Ni3Cd3Te4 (Pm)

The starting structure is that of Ni3Te2 (P2_1/m), with half of the Ni replaced by Cd in one ordered arrangement.

Structure relaxed by PBEsol in a DFT program. Relaxed separately: the machine-learned potential PET-OMat-S.

Computing times, on virtual CPUs of a shared Intel Xeon (Granite Rapids) server
Method | k-points | One run
PBEsol | 5×8×4 | 5.4 min on 1 CPU
r2SCAN+rVV10 | 5×8×4 | 3.7 min on 1 CPU
PET-OMat-S | n/a | under 1 s on 1 CPU
One run is the wall time to compute the 10-atom cell from scratch, at fixed geometry with those k-points, plus any analysis of its bands, orbitals and charges, which differs between methods.

A machine-learned potential finds that this structure, once disturbed, distorts and gains at least 7 meV per atom. The density of states is a broadened average over interpolated bands, and can be 20% or more from the value at the Fermi level itself. The properties listed below are for a state with no moment on Ni. The k-mesh alone can make changes of about 3% in the density of states, so its trend here is hardly resolved.

The crystal is monoclinic (Pm). Its primitive cell in POSCAR format:
Ni3Cd3Te4
1.0
-0.7712 6.3365 0
0 0 3.9971
8.7306 0.0093 0
Ni Cd Te
3 3 4
Direct
0.9485 0.5 0.4296
0.0095 0 0.6307
0.111 0.5 0.8364
0.3206 0.5 0.6064
0.6518 0 0.4024
0.9402 0 0.004
0.7228 0.5 0.1606
0.339 0 0.8913
0.7717 0.5 0.6772
0.185 0 0.3616

Method | Formation energy (eV/atom) | Volume per atom (Å³) | Density of states at E_F (states/eV per atom)
PBEsol | −0.127 | 22.12 | 0.48
PET-OMat-S | −0.140 | 23.93 | n/a

It has no band gap in PBEsol, and the states at the Fermi level are mainly Ni d and Te p.

At 0 K, PET-OMat-S finds almost no stiffness against one strain.